Monoclinic NaHSe from first principles

This crystal was derived from NaHS (C2) by replacing S by Se. Relaxed with PBEsol (VASP) in place of PBEsol (Quantum ESPRESSO), this cell has proportions that differ by 9%, so its geometry is uncertain.

PBEsol: plane-wave DFT (Quantum ESPRESSO), gave the structure
HSE06: hybrid DFT (VASP), at the PBEsol geometry
r2SCAN: meta-GGA DFT (VASP), relaxed for itself
HSEsol: hybrid DFT (VASP), at the PBEsol geometry

Computing times, on virtual CPUs of a shared Intel Xeon server
Method | k-points | One run
PBEsol (Quantum ESPRESSO) | 7×7×4 | 2.7 min on 1 CPU
r2SCAN (VASP) | 7×7×4 | not given
HSEsol (VASP) | 4×4×2 | not given
HSE06 (VASP) | 4×4×2 | not given
One run is the wall time to compute the 6-atom cell from scratch, at fixed geometry with those k-points, plus any analysis of its bands, orbitals and charges, which differs between methods.

HSEsol is HSE06's screened hybrid on PBEsol in place of PBE.

{"space_group": "C2 (No. 5)", "abc_angstrom": [6.16, 6.306, 7.635], "angles": [90, 91.31, 90], "sites": [["H", "4c", 0.4316, 0.0907, 0.2613], ["Na", "2a", 0, 0.005, 0], ["Na", "2b", 0, 0.0191, 0.5], ["Se", "4c", 0.2576, 0.254, 0.25]]}

Na has 4 Se at 2.91 to 2.92 Å.

At 0 K, PBEsol finds almost no stiffness against one strain.

Property | Method and value
Band gap (eV) | PBEsol gives 2.46, HSE06 gives 3.62, r2SCAN gives 3.17, HSEsol gives 3.49
Formation energy (eV/atom) | PBEsol gives −0.573, r2SCAN gives −0.704
Volume per atom (Å³) | PBEsol gives 24.71, r2SCAN gives 25.01
Mean static permittivity | PBEsol gives 5.0
Harmonic-mean electron mass (m_e) | PBEsol gives 0.362, r2SCAN gives 0.391
Mean electronic permittivity | PBEsol gives 2.95
Highest TO phonon at Γ (cm⁻¹) | PBEsol gives 2281

In PBEsol the gap is indirect; the valence edge is mainly Se p; the conduction edge is mainly Na s and Se s. The machine-learned potential PET-OMAD-S has no result, as it relaxes the crystal to another structure.